Computed properties of PbSnBr6 (R3)

This crystal was derived from PbSnI6 (R3; itself made from BiI3 by substitution) by replacing I by Br.

Method
The geometry is from PBE+D3(BJ) (Quantum ESPRESSO, 40 Ry cutoff) under symmetry constraints. Single-point runs followed with the hybrid HSE06 (VASP). Values from the machine-learned potential PET-OMat-S+D3(BJ) follow a separate relaxation.

Computing times, on virtual CPUs of a shared server
Method | k-points | One run
PBE+D3(BJ) (Quantum ESPRESSO) | 4×4×4 | 1.9 min on 1 CPU
r2SCAN+D3(BJ) (GPAW) | 4×4×4 | not given
HSE06 (VASP) | 3×3×3 | not given
PET-OMat-S+D3(BJ) | n/a | under 1 s on 1 CPU
One run is the wall time to compute the 8-atom cell from scratch, at fixed geometry with those k-points, plus any analysis of its bands, orbitals and charges, which differs between methods.

The HSE06 k-mesh misses a band edge, which was reached by a step of 0.08 eV along the PBE+D3(BJ) bands. Spin-orbit coupling is left out of the properties listed below, though the crystal holds Pb. The formation energy's elemental references include the Br2 molecule.

Properties
Property | Method and value
Band gap (eV) | PBE+D3(BJ) gives 1.52, HSE06 gives 2.44
Formation energy (eV/atom) | PBE+D3(BJ) gives −0.983, PET-OMat-S+D3(BJ) gives −1.042
Volume per atom (Å³) | PBE+D3(BJ) gives 34.06, PET-OMat-S+D3(BJ) gives 34.07
Mean static permittivity | PBE+D3(BJ) gives 10.0

In PBE+D3(BJ) the gap is indirect; the valence edge is mainly Br p; the conduction edge is mainly Br p and Sn s. PBEsol+D3(BJ) in the program GPAW disagrees on the volume per atom, giving 31.21 Å³.

Stability
At 0 K, PBE+D3(BJ) finds no imaginary vibration at the zone centre.

Structure
{"space_group": "R3 (No. 146, hexagonal axes)", "abc_angstrom": [7.208, 7.208, 18.169], "angles": [90, 90, 120], "sites": [["Sn", "3a", 0, 0, 0.6653], ["Br", "9b", 0.0517, 0.3543, 0.2456], ["Br", "9b", 0.348, 0.2869, 0.0836], ["Pb", "3a", 0, 0, 0.347]]}